Relaxed structures: MoSeTe

In MoSeTe, one Te atom in 8 was replaced by P, As or Bi. All runs used one cell of 24 atoms, in which the atoms and the lattice relaxed.

P substituting for Te in MoSeTe (P-6m2), 1 in 8, relaxed in rev-vdW-DF2 (VASP):
{"group": "P3m1", "cell": {"a": 6.76, "c": 13.491}, "sites": [["Mo", "1a", 0, 0, 0.5009], ["Mo", "1b", "1/3", "2/3", 0.9959], ["Mo", "3d", 0.3243, 0.1621, 0.9956], ["Mo", "3d", 0.5002, 0.0004, 0.5019], ["P", "1a", 0, 0, 0.883], ["Se", "1b", "1/3", "2/3", 0.3794], ["Se", "1b", "1/3", "2/3", 0.6237], ["Se", "3d", 0.3313, 0.1657, 0.6242], ["Se", "3d", 0.3341, 0.167, 0.3791], ["Te", "1a", 0, 0, 0.1402], ["Te", "3d", 0.0004, 0.5002, 0.1349], ["Te", "3d", 0.5008, 0.0016, 0.8566]]}

As substituting for Te in MoSeTe (P-6m2), 1 in 8, relaxed in rev-vdW-DF2 (VASP):
{"group": "P3m1", "cell": {"a": 6.773, "c": 13.485}, "sites": [["As", "1a", 0, 0, 0.8699], ["Mo", "1a", 0, 0, 0.5015], ["Mo", "1b", "1/3", "2/3", 0.9968], ["Mo", "3d", 0.3268, 0.1634, 0.9968], ["Mo", "3d", 0.5002, 0.0004, 0.5021], ["Se", "1b", "1/3", "2/3", 0.3797], ["Se", "1b", "1/3", "2/3", 0.6239], ["Se", "3d", 0.3319, 0.1659, 0.6243], ["Se", "3d", 0.3338, 0.1669, 0.3795], ["Te", "1a", 0, 0, 0.1388], ["Te", "3d", 0.5001, 0.0003, 0.1357], ["Te", "3d", 0.5005, 0.001, 0.858]]}

Bi substituting for Te in MoSeTe (P-6m2), 1 in 8, relaxed in rev-vdW-DF2 (VASP):
{"group": "P3m1", "cell": {"a": 6.811, "c": 13.658}, "sites": [["Bi", "1a", 0, 0, 0.8464], ["Mo", "1a", 0, 0, 0.4993], ["Mo", "1b", "1/3", "2/3", 0.0018], ["Mo", "3d", 0.0004, 0.5002, 0.4992], ["Mo", "3d", 0.3261, 0.163, 0.0027], ["Se", "1b", "1/3", "2/3", 0.3789], ["Se", "1b", "1/3", "2/3", 0.6203], ["Se", "3d", 0.3334, 0.1667, 0.3788], ["Se", "3d", 0.3341, 0.167, 0.6195], ["Te", "1a", 0, 0, 0.1413], ["Te", "3d", 0.0002, 0.5001, 0.8658], ["Te", "3d", 0.5007, 0.0014, 0.138]]}
